Relaxed structures: Ba2NiTe4O10Cl2

In Ba2NiTe4O10Cl2, one O atom in 20 (site 5 of 5) was replaced by N or As. All runs used one cell of 38 atoms, in which the atoms and the lattice relaxed.

Ba2NiTe4O10Cl2 (P-1), spin-polarized, relaxed in r2SCAN:
{"group": "P-1", "cell": {"a": 5.53, "b": 7.805, "c": 8.976, "alpha": 79.2, "beta": 78.32, "gamma": 69.64}, "sites": [["Ba", "2i", 0.1214, 0.1662, 0.612], ["Cl", "2i", 0.1875, 0.669, 0.0885], ["Ni", "1a", 0, 0, 0], ["O", "2i", 0.0896, 0.072, 0.1842], ["O", "2i", 0.2739, 0.4896, 0.4963], ["O", "2i", 0.298, 0.8375, 0.5049], ["O", "2i", 0.3532, 0.0222, 0.8865], ["O", "2i", 0.3534, 0.2432, 0.3032], ["Te", "2i", 0.3398, 0.1871, 0.1013], ["Te", "2i", 0.4213, 0.6269, 0.6383]]}

Ba2NiTe4O10Cl2 (P-1), spin-polarized, relaxed in r2SCAN+rVV10:
{"group": "P-1", "cell": {"a": 5.481, "b": 7.747, "c": 8.904, "alpha": 92.64, "beta": 102.08, "gamma": 110.67}, "sites": [["Ba", "2i", 0.2917, 0.166, 0.3889], ["Cl", "2i", 0.1421, 0.3337, 0.0891], ["Ni", "1a", 0, 0, 0], ["O", "2i", 0.1391, 0.8386, 0.4981], ["O", "2i", 0.1584, 0.0756, 0.8145], ["O", "2i", 0.2358, 0.5072, 0.4949], ["O", "2i", 0.3783, 0.0241, 0.1128], ["O", "2i", 0.4011, 0.7561, 0.302], ["Te", "2i", 0.0435, 0.6264, 0.3604], ["Te", "2i", 0.4731, 0.8098, 0.099]]}

N substituting for O (site 5 of 5) in Ba2NiTe4O10Cl2 (P-1), 1 in 20, spin-polarized, relaxed in r2SCAN:
38
Lattice="-2.7072 -7.3459 -0.0017 3.63 -1.1552 8.8393 -8.1826 7.3763 -0.0394" pbc="T T T"
Ni -5.427 0.001 -0.004
Cl -5.725 2.332 0.74
Cl -2.94 -5.005 0.801
Te -8.021 -1.512 0.865
Te -2.545 -1.541 0.911
O -9.24 -0.003 0.929
O -3.604 0.081 0.909
O -0.923 -0.667 1.451
O -6.522 -0.682 1.6
O -5.938 5.24 2.616
N -3.003 -2.056 2.714
Te -4.671 -3.032 3.104
Te -7.648 4.201 3.165
Ba -2.313 -6.592 3.444
Ba -4.988 0.8 3.4
O -5.164 -1.732 4.348
O -6.492 3.203 4.299
O -3.755 -4.142 4.41
O 0.222 -1.768 4.358
O -2.104 0.657 4.439
O -0.855 -4.34 4.454
O -7.55 0.624 4.455
O -3.684 2.992 4.529
Ba -4.937 5.379 5.306
Ba -2.27 -1.852 5.454
Te 0.275 -5.34 5.63
Te -2.439 2.091 5.572
O -1.43 -6.307 6.173
O -4.146 0.871 6.172
O -0.728 -0.472 7.227
O -6.283 -0.465 7.292
O 2.043 -1.082 7.783
O -3.601 -1.203 7.878
Te -4.687 0.36 7.923
Te 0.768 0.353 7.964
Cl -4.267 3.86 7.978
Cl -1.543 -3.48 8.09
Ni -7.248 -1.127 8.768

N substituting for O (site 5 of 5) in Ba2NiTe4O10Cl2 (P-1), 1 in 20, spin-polarized, relaxed in r2SCAN+rVV10:
38
Lattice="-2.7133 -7.2864 0.0177 3.5725 -1.145 8.7418 -8.0897 7.2757 -0.0286" pbc="T T T"
Ni -5.385 -0.015 0.011
Cl -2.955 -4.951 0.811
Cl -5.694 2.31 0.752
Te -2.525 -1.553 0.894
Te -7.949 -1.548 0.863
O -9.157 -0.026 0.942
O -3.568 0.083 0.908
O -0.904 -0.685 1.452
O -6.454 -0.725 1.614
O -5.876 5.152 2.589
N -3.002 -2.063 2.691
Te -4.676 -3.037 3.083
Te -7.594 4.125 3.133
Ba -2.309 -6.541 3.434
Ba -4.938 0.763 3.383
O 0.221 -1.751 4.337
O -5.134 -1.743 4.347
O -6.432 3.114 4.255
O -0.88 -4.281 4.431
O -3.737 -4.151 4.374
O -7.512 0.575 4.407
O -2.105 0.621 4.383
O -3.646 2.965 4.489
Ba -4.914 5.305 5.253
Ba -2.284 -1.862 5.403
Te -2.406 2.049 5.533
Te 0.258 -5.294 5.592
O -1.458 -6.248 6.131
O -4.132 0.853 6.121
O -0.769 -0.453 7.145
O -6.278 -0.476 7.222
O 1.982 -1.088 7.706
O -3.611 -1.228 7.812
Te -4.686 0.345 7.869
Te 0.725 0.363 7.898
Cl -4.226 3.773 7.901
Cl -1.549 -3.484 8.015
Ni -7.22 -1.156 8.701

As substituting for O (site 5 of 5) in Ba2NiTe4O10Cl2 (P-1), 1 in 20, spin-polarized, relaxed in r2SCAN:
38
Lattice="-2.7356 -7.3709 0.1916 3.6623 -1.3886 9.052 -8.3211 7.4242 -0.202" pbc="T T T"
Ni -5.534 0.072 0.065
Te -2.551 -1.362 0.534
Cl -2.952 -5.049 0.942
Cl -5.789 2.347 0.902
O -3.754 0.045 0.998
Te -8.179 -1.462 1.078
O -9.283 0.071 1.084
O -1.043 -0.596 1.382
O -6.593 -0.704 1.7
As -2.591 -2.806 2.623
O -6.064 5.306 2.653
Te -7.735 4.134 3.214
Te -5.006 -3.425 3.394
Ba -5.129 0.668 3.5
Ba -2.415 -6.785 3.632
O -5.247 -1.895 4.433
O -6.609 3.17 4.429
O 0.185 -1.882 4.545
O -0.857 -4.493 4.625
O -2.192 0.443 4.561
O -7.66 0.539 4.607
O -3.906 -4.39 4.673
O -3.73 2.84 4.692
Ba -5.02 5.359 5.369
Te -2.503 1.854 5.738
Ba -2.328 -2.004 5.772
Te 0.242 -5.432 5.862
O -4.131 0.69 6.321
O -1.532 -6.394 6.388
O -6.278 -0.577 7.395
O -0.834 -0.548 7.423
O 1.948 -1.113 7.841
Te 0.721 0.318 7.971
Cl -4.363 3.766 7.985
O -3.63 -1.355 8.1
Te -4.73 0.185 8.088
Cl -1.614 -3.649 8.311
Ni -7.337 -1.233 8.953

As substituting for O (site 5 of 5) in Ba2NiTe4O10Cl2 (P-1), 1 in 20, spin-polarized, relaxed in PBEsol:
38
Lattice="-2.7456 -7.286 0.1882 3.6307 -1.3571 8.8482 -8.2479 7.3005 -0.1912" pbc="T T T"
Ni -5.494 0.039 0.05
Te -2.486 -1.365 0.427
O -3.671 0.122 0.864
Cl -5.784 2.291 0.859
Cl -2.917 -5.019 0.983
Te -8.103 -1.465 0.995
O -9.182 0.125 1.028
O -0.995 -0.599 1.35
O -6.494 -0.756 1.674
As -2.573 -2.855 2.483
O -6.037 5.26 2.588
Te -7.709 4.05 3.13
Te -5.002 -3.381 3.303
Ba -5.127 0.655 3.454
Ba -2.404 -6.738 3.588
O -5.21 -1.856 4.374
O -2.183 0.403 4.413
O -6.564 3.082 4.356
O -0.902 -4.429 4.502
O 0.141 -1.851 4.479
O -7.649 0.47 4.519
O -3.871 -4.351 4.566
O -3.7 2.803 4.57
Ba -4.978 5.256 5.254
Ba -2.363 -1.988 5.609
Te -2.47 1.796 5.632
Te 0.184 -5.37 5.776
O -4.084 0.61 6.205
O -1.617 -6.268 6.279
O -0.917 -0.501 7.232
O -6.304 -0.521 7.251
O 1.928 -1.08 7.661
Cl -4.267 3.678 7.837
Te 0.642 0.323 7.885
O -3.652 -1.448 7.963
Te -4.721 0.157 8.002
Cl -1.534 -3.595 8.151
Ni -7.319 -1.187 8.766

As substituting for O (site 5 of 5) in Ba2NiTe4O10Cl2 (P-1), 1 in 20, spin-polarized, relaxed in r2SCAN+rVV10:
38
Lattice="-2.7512 -7.304 0.1889 3.5811 -1.338 8.9337 -8.197 7.2944 -0.1533" pbc="T T T"
Ni -5.476 0.038 0.084
Te -2.497 -1.386 0.495
Cl -2.99 -4.991 0.927
O -3.666 0.067 0.941
Cl -5.741 2.312 0.914
Te -8.085 -1.501 1.08
O -9.163 0.058 1.091
O -0.992 -0.643 1.372
O -6.495 -0.761 1.725
As -2.614 -2.77 2.604
O -5.991 5.221 2.649
Te -7.674 4.045 3.215
Te -5.029 -3.397 3.365
Ba -5.083 0.646 3.504
Ba -2.415 -6.719 3.596
O -5.224 -1.889 4.446
O -6.537 3.059 4.407
O 0.177 -1.85 4.527
O -2.198 0.418 4.491
O -3.897 -4.38 4.608
O -0.909 -4.402 4.599
O -7.651 0.484 4.559
O -3.687 2.825 4.662
Ba -5.001 5.274 5.331
Ba -2.372 -2.004 5.71
Te -2.459 1.816 5.696
Te 0.184 -5.379 5.817
O -1.599 -6.303 6.338
O -4.102 0.674 6.271
O -6.283 -0.544 7.309
O -0.905 -0.507 7.324
O 1.875 -1.095 7.751
Te 0.646 0.337 7.924
Cl -4.273 3.689 7.915
O -3.66 -1.373 8.037
Te -4.734 0.19 8.035
Cl -1.626 -3.628 8.24
Ni -7.301 -1.241 8.873
